Relaxed structures: In4PAs2Sb

One point defect at a time was put into In4PAs2Sb: Sb-on-P antisite; Sb vacancy. The perfect cell has 32 atoms. Its lattice was held, and the atoms relaxed.

A neutral Sb-on-P antisite in In4PAs2Sb (Pmm2), 32-atom cell, relaxed in PBEsol (VASP):
{"group": "Fmm2", "cell": {"a": 17.363, "b": 17.435, "c": 12.253}, "sites": [["As", "16e", 0.1264, 0.1205, 0.1278], ["As", "16e", 0.1266, 0.1207, 0.6215], ["In", "8c", 0, 0.1149, 0.2481], ["In", "8c", 0, 0.1245, 0.7384], ["In", "8d", 0.1233, 0, 0.4899], ["In", "8d", 0.1347, 0, 0.9989], ["In", "16e", 0.1259, 0.2489, 0.0139], ["In", "16e", 0.249, 0.1165, 0.7498], ["P", "4a", 0, 0, 0.3748], ["P", "8d", 0.2469, 0, 0.375], ["Sb", "4a", 0, 0, 0.8764], ["Sb", "8b", 0.25, 0.25, 0.3737], ["Sb", "8c", 0, 0.2477, 0.3746]]}

A neutral Sb vacancy in In4PAs2Sb (Pmm2), 32-atom cell, spin-polarized, relaxed in PBEsol (VASP):
{"group": "Fmm2", "cell": {"a": 17.363, "b": 17.435, "c": 12.253}, "sites": [["As", "16e", 0.1237, 0.127, 0.3759], ["As", "16e", 0.1269, 0.1293, 0.8723], ["In", "8c", 0, 0.1318, 0.9914], ["In", "8c", 0, 0.1397, 0.5005], ["In", "8d", 0.0863, 0, 0.259], ["In", "8d", 0.132, 0, 0.7582], ["In", "16e", 0.1263, 0.2467, 0.2427], ["In", "16e", 0.2499, 0.1302, 0.5003], ["P", "8b", 0.25, 0.25, 0.1229], ["P", "8c", 0, 0.2431, 0.1285], ["Sb", "4a", 0, 0, 0.6227], ["Sb", "8d", 0.2297, 0, 0.1337]]}
